Relaxed structures: TiTe

In TiTe, every Te atom was replaced by S or Se. Each began in the structure of TiTe, and the atoms and the lattice relaxed within its symmetry.

TiTe (P63/mmc), unstable to distortion according to a learned potential, relaxed in PBE (GPAW):
{"group": "P6_3/mmc", "cell": {"a": 3.672, "c": 7.276}, "sites": [["Te", "2d", "1/3", "2/3", 0.75], ["Ti", "2a", 0, 0, 0]]}

TiSe (P63/mmc), relaxed in PBE (GPAW):
{"group": "P6_3/mmc", "cell": {"a": 3.416, "c": 6.821}, "sites": [["Se", "2d", "1/3", "2/3", 0.75], ["Ti", "2a", 0, 0, 0]]}

TiSe (P63/mmc), held on the lattice of TiTe, relaxed in PBE (GPAW):
{"group": "P6_3/mmc", "cell": {"a": 3.673, "c": 7.275}, "sites": [["Se", "2d", "1/3", "2/3", 0.75], ["Ti", "2a", 0, 0, 0]]}

TiSe (P63/mmc), held on the lattice of TiTe, relaxed in r2SCAN (VASP):
{"group": "P6_3/mmc", "cell": {"a": 3.703, "c": 7.191}, "sites": [["Se", "2d", "1/3", "2/3", 0.75], ["Ti", "2a", 0, 0, 0]]}
